Relaxed structures: La2O3

In La2O3, one La atom in 18 was replaced by Sc, Ti or Pb. All runs used one cell of 45 atoms, in which the atoms and the lattice relaxed.

La2O3 (P-3m1), relaxed in BLYP (our DFT code):
{"group": "P-3m1", "cell": {"a": 3.976, "c": 6.332}, "sites": [["La", "2d", "1/3", "2/3", 0.2489], ["O", "1a", 0, 0, 0], ["O", "2d", "1/3", "2/3", 0.6448]]}

Sc substituting for La in La2O3 (P-3m1), 1 in 18, relaxed in r2SCAN (our DFT code):
{"group": "R3m", "cell": {"a": 11.739, "c": 18.456}, "sites": [["La", "3a", 0, 0, 0.5267], ["La", "3a", 0, 0, 0.8597], ["La", "9b", 0.1069, 0.5534, 0.0328], ["La", "9b", 0.1099, 0.555, 0.3602], ["La", "9b", 0.1102, 0.2203, 0.0313], ["La", "18c", 0.0059, 0.337, 0.8598], ["O", "3a", 0, 0, 0.3327], ["O", "3a", 0, 0, 0.6553], ["O", "3a", 0, 0, 0.9945], ["O", "9b", 0.0986, 0.1972, 0.2276], ["O", "9b", 0.1081, 0.5541, 0.2255], ["O", "9b", 0.1104, 0.2208, 0.8975], ["O", "9b", 0.2127, 0.4255, 0.7712], ["O", "9b", 0.2174, 0.4348, 0.1134], ["O", "9b", 0.221, 0.1105, 0.7758], ["O", "18c", 0.0021, 0.33, 0.324], ["Sc", "3a", 0, 0, 0.2225]]}

Sc substituting for La in La2O3 (P-3m1), 1 in 18, relaxed in PBEsol (VASP):
{"group": "R3m", "cell": {"a": 11.647, "c": 18.174}, "sites": [["La", "3a", 0, 0, 0.5264], ["La", "3a", 0, 0, 0.8593], ["La", "9b", 0.1077, 0.5539, 0.0325], ["La", "9b", 0.1099, 0.5549, 0.3607], ["La", "9b", 0.1099, 0.2199, 0.0315], ["La", "18c", 0.0052, 0.3367, 0.8596], ["O", "3a", 0, 0, 0.3317], ["O", "3a", 0, 0, 0.656], ["O", "3a", 0, 0, 0.9934], ["O", "9b", 0.0995, 0.1989, 0.2278], ["O", "9b", 0.1084, 0.5542, 0.2261], ["O", "9b", 0.1106, 0.2213, 0.8972], ["O", "9b", 0.2143, 0.4286, 0.7714], ["O", "9b", 0.2182, 0.4365, 0.1133], ["O", "9b", 0.2216, 0.1108, 0.7762], ["O", "18c", 0.0018, 0.3303, 0.3243], ["Sc", "3a", 0, 0, 0.2198]]}

Sc substituting for La in La2O3 (P-3m1), 1 in 18, relaxed in BLYP (our DFT code):
{"group": "R3m", "cell": {"a": 11.874, "c": 19.107}, "sites": [["La", "3a", 0, 0, 0.529], ["La", "3a", 0, 0, 0.8609], ["La", "9b", 0.1034, 0.5517, 0.0331], ["La", "9b", 0.1096, 0.5548, 0.3593], ["La", "9b", 0.111, 0.5555, 0.6964], ["La", "18c", 0.0072, 0.3382, 0.8601], ["O", "3a", 0, 0, 0.3363], ["O", "3a", 0, 0, 0.654], ["O", "3a", 0, 0, 0.9969], ["O", "9b", 0.0978, 0.1957, 0.2289], ["O", "9b", 0.1081, 0.5541, 0.2244], ["O", "9b", 0.1096, 0.2191, 0.8978], ["O", "9b", 0.2079, 0.4158, 0.7712], ["O", "9b", 0.2132, 0.4264, 0.1137], ["O", "9b", 0.222, 0.111, 0.7739], ["O", "18c", 0.0023, 0.3294, 0.3228], ["Sc", "3a", 0, 0, 0.2295]]}

Sc substituting for La in La2O3 (P-3m1), 1 in 18, relaxed in r2SCAN+rVV10 (our DFT code):
{"group": "R3m", "cell": {"a": 11.716, "c": 18.285}, "sites": [["La", "3a", 0, 0, 0.5263], ["La", "3a", 0, 0, 0.8592], ["La", "9b", 0.108, 0.554, 0.0327], ["La", "9b", 0.1099, 0.2197, 0.0319], ["La", "9b", 0.11, 0.555, 0.3607], ["La", "18c", 0.0054, 0.3367, 0.8596], ["O", "3a", 0, 0, 0.3314], ["O", "3a", 0, 0, 0.6561], ["O", "3a", 0, 0, 0.9938], ["O", "9b", 0.0989, 0.1978, 0.227], ["O", "9b", 0.1083, 0.5541, 0.2259], ["O", "9b", 0.1106, 0.2212, 0.8971], ["O", "9b", 0.2144, 0.4288, 0.7715], ["O", "9b", 0.2185, 0.437, 0.1133], ["O", "9b", 0.2212, 0.1106, 0.7763], ["O", "18c", 0.002, 0.3302, 0.3244], ["Sc", "3a", 0, 0, 0.2199]]}

Ti substituting for La in La2O3 (P-3m1), 1 in 18, spin-polarized, relaxed in r2SCAN (our DFT code):
{"group": "R3m", "cell": {"a": 11.741, "c": 18.497}, "sites": [["La", "3a", 0, 0, 0.5242], ["La", "3a", 0, 0, 0.8591], ["La", "9b", 0.1016, 0.5508, 0.036], ["La", "9b", 0.1102, 0.2203, 0.0308], ["La", "9b", 0.1106, 0.5553, 0.3579], ["La", "18c", 0.0093, 0.3397, 0.8594], ["O", "3a", 0, 0, 0.3453], ["O", "3a", 0, 0, 0.6508], ["O", "3a", 0, 0, 0.9948], ["O", "9b", 0.0928, 0.1856, 0.23], ["O", "9b", 0.1065, 0.5532, 0.2212], ["O", "9b", 0.1101, 0.2201, 0.8975], ["O", "9b", 0.2087, 0.4173, 0.7696], ["O", "9b", 0.2114, 0.4227, 0.1152], ["O", "9b", 0.2181, 0.1091, 0.7733], ["O", "18c", 0.0027, 0.3291, 0.3228], ["Ti", "3a", 0, 0, 0.2385]]}

Ti substituting for La in La2O3 (P-3m1), 1 in 18, spin-polarized, relaxed in PBEsol (VASP):
{"group": "R3m", "cell": {"a": 11.65, "c": 18.236}, "sites": [["La", "3a", 0, 0, 0.5233], ["La", "3a", 0, 0, 0.8588], ["La", "9b", 0.1007, 0.5503, 0.0367], ["La", "9b", 0.1101, 0.2201, 0.0309], ["La", "9b", 0.1108, 0.5554, 0.3577], ["La", "18c", 0.0091, 0.3397, 0.8592], ["O", "3a", 0, 0, 0.3461], ["O", "3a", 0, 0, 0.6507], ["O", "3a", 0, 0, 0.994], ["O", "9b", 0.0925, 0.1849, 0.2303], ["O", "9b", 0.1061, 0.553, 0.221], ["O", "9b", 0.1102, 0.2204, 0.8973], ["O", "9b", 0.2092, 0.4184, 0.7696], ["O", "9b", 0.2116, 0.4233, 0.1152], ["O", "9b", 0.2183, 0.1091, 0.7731], ["O", "18c", 0.0022, 0.3291, 0.3228], ["Ti", "3a", 0, 0, 0.2396]]}

Ti substituting for La in La2O3 (P-3m1), 1 in 18, spin-polarized, relaxed in BLYP (our DFT code):
{"group": "R3m", "cell": {"a": 11.889, "c": 19.114}, "sites": [["La", "3a", 0, 0, 0.5267], ["La", "3a", 0, 0, 0.8599], ["La", "9b", 0.0978, 0.5489, 0.0357], ["La", "9b", 0.1103, 0.5551, 0.3574], ["La", "9b", 0.111, 0.2219, 0.0292], ["La", "18c", 0.0107, 0.3412, 0.8598], ["O", "3a", 0, 0, 0.3485], ["O", "3a", 0, 0, 0.6499], ["O", "3a", 0, 0, 0.9968], ["O", "9b", 0.0915, 0.183, 0.232], ["O", "9b", 0.1064, 0.5532, 0.2199], ["O", "9b", 0.1093, 0.2186, 0.8972], ["O", "9b", 0.2052, 0.4104, 0.7701], ["O", "9b", 0.2058, 0.4117, 0.1161], ["O", "9b", 0.2185, 0.1092, 0.7707], ["O", "18c", 0.0029, 0.3289, 0.3217], ["Ti", "3a", 0, 0, 0.2442]]}

Ti substituting for La in La2O3 (P-3m1), 1 in 18, spin-polarized, relaxed in r2SCAN+rVV10 (our DFT code):
{"group": "R3m", "cell": {"a": 11.714, "c": 18.344}, "sites": [["La", "3a", 0, 0, 0.5238], ["La", "3a", 0, 0, 0.8589], ["La", "9b", 0.1028, 0.5514, 0.0361], ["La", "9b", 0.1099, 0.2199, 0.0315], ["La", "9b", 0.1107, 0.5554, 0.3582], ["La", "18c", 0.0087, 0.3391, 0.8593], ["O", "3a", 0, 0, 0.3436], ["O", "3a", 0, 0, 0.6514], ["O", "3a", 0, 0, 0.9945], ["O", "9b", 0.0932, 0.1863, 0.2288], ["O", "9b", 0.1065, 0.5532, 0.2216], ["O", "9b", 0.1103, 0.2205, 0.8975], ["O", "9b", 0.2098, 0.4196, 0.7696], ["O", "9b", 0.2132, 0.4264, 0.1149], ["O", "9b", 0.2182, 0.1091, 0.774], ["O", "18c", 0.0027, 0.3292, 0.3232], ["Ti", "3a", 0, 0, 0.2359]]}

Pb substituting for La in La2O3 (P-3m1), 1 in 18, spin-polarized, relaxed in r2SCAN (our DFT code):
{"group": "R3m", "cell": {"a": 11.79, "c": 18.421}, "sites": [["La", "3a", 0, 0, 0.527], ["La", "3a", 0, 0, 0.8609], ["La", "9b", 0.1101, 0.555, 0.3612], ["La", "9b", 0.1108, 0.2215, 0.0318], ["La", "9b", 0.111, 0.5555, 0.0307], ["La", "18c", 0.0016, 0.3366, 0.5265], ["O", "3a", 0, 0, 0.3277], ["O", "3a", 0, 0, 0.6579], ["O", "3a", 0, 0, 0.9961], ["O", "9b", 0.1069, 0.2137, 0.2267], ["O", "9b", 0.1093, 0.5546, 0.2276], ["O", "9b", 0.1101, 0.2201, 0.8986], ["O", "9b", 0.212, 0.424, 0.7728], ["O", "9b", 0.2216, 0.4432, 0.1115], ["O", "9b", 0.2219, 0.111, 0.7789], ["O", "18c", 0.001, 0.3307, 0.3252], ["Pb", "3a", 0, 0, 0.2012]]}

Pb substituting for La in La2O3 (P-3m1), 1 in 18, spin-polarized, relaxed in PBEsol (VASP):
{"group": "R3m", "cell": {"a": 11.701, "c": 18.141}, "sites": [["La", "3a", 0, 0, 0.5266], ["La", "3a", 0, 0, 0.8604], ["La", "9b", 0.1102, 0.5551, 0.3619], ["La", "9b", 0.1105, 0.2211, 0.0317], ["La", "9b", 0.1108, 0.2217, 0.3637], ["La", "18c", 0.001, 0.3319, 0.8598], ["O", "3a", 0, 0, 0.3277], ["O", "3a", 0, 0, 0.6588], ["O", "3a", 0, 0, 0.9946], ["O", "9b", 0.1082, 0.2164, 0.2269], ["O", "9b", 0.1098, 0.5549, 0.2284], ["O", "9b", 0.1105, 0.2211, 0.8979], ["O", "9b", 0.2144, 0.4287, 0.7727], ["O", "9b", 0.2219, 0.1109, 0.779], ["O", "9b", 0.2221, 0.1111, 0.4449], ["O", "18c", 0.0007, 0.3313, 0.3256], ["Pb", "3a", 0, 0, 0.1975]]}

Pb substituting for La in La2O3 (P-3m1), 1 in 18, spin-polarized, relaxed in BLYP (our DFT code):
{"group": "R3m", "cell": {"a": 11.925, "c": 19.052}, "sites": [["La", "3a", 0, 0, 0.5284], ["La", "3a", 0, 0, 0.8619], ["La", "9b", 0.1096, 0.5548, 0.3606], ["La", "9b", 0.1101, 0.5551, 0.6966], ["La", "9b", 0.1107, 0.5553, 0.0296], ["La", "18c", 0.0013, 0.3314, 0.8604], ["O", "3a", 0, 0, 0.3285], ["O", "3a", 0, 0, 0.6581], ["O", "3a", 0, 0, 0.9973], ["O", "9b", 0.1086, 0.2172, 0.2279], ["O", "9b", 0.1097, 0.2194, 0.8989], ["O", "9b", 0.1099, 0.5549, 0.228], ["O", "9b", 0.2097, 0.4194, 0.7732], ["O", "9b", 0.2209, 0.4418, 0.1108], ["O", "9b", 0.2219, 0.4438, 0.4459], ["O", "18c", 0.0008, 0.3309, 0.3245], ["Pb", "3a", 0, 0, 0.2019]]}

Pb substituting for La in La2O3 (P-3m1), 1 in 18, spin-polarized, relaxed in r2SCAN+rVV10 (our DFT code):
{"group": "R3m", "cell": {"a": 11.768, "c": 18.26}, "sites": [["La", "3a", 0, 0, 0.5265], ["La", "3a", 0, 0, 0.8605], ["La", "9b", 0.1103, 0.5552, 0.3616], ["La", "9b", 0.1105, 0.221, 0.0323], ["La", "9b", 0.111, 0.222, 0.3642], ["La", "18c", 0.0014, 0.3364, 0.5263], ["O", "3a", 0, 0, 0.3275], ["O", "3a", 0, 0, 0.6582], ["O", "3a", 0, 0, 0.9956], ["O", "9b", 0.107, 0.214, 0.2264], ["O", "9b", 0.1093, 0.5547, 0.2276], ["O", "9b", 0.1103, 0.2206, 0.8983], ["O", "9b", 0.2132, 0.4265, 0.7729], ["O", "9b", 0.2214, 0.1107, 0.7787], ["O", "9b", 0.2219, 0.4438, 0.1116], ["O", "18c", 0.001, 0.3309, 0.3256], ["Pb", "3a", 0, 0, 0.1998]]}
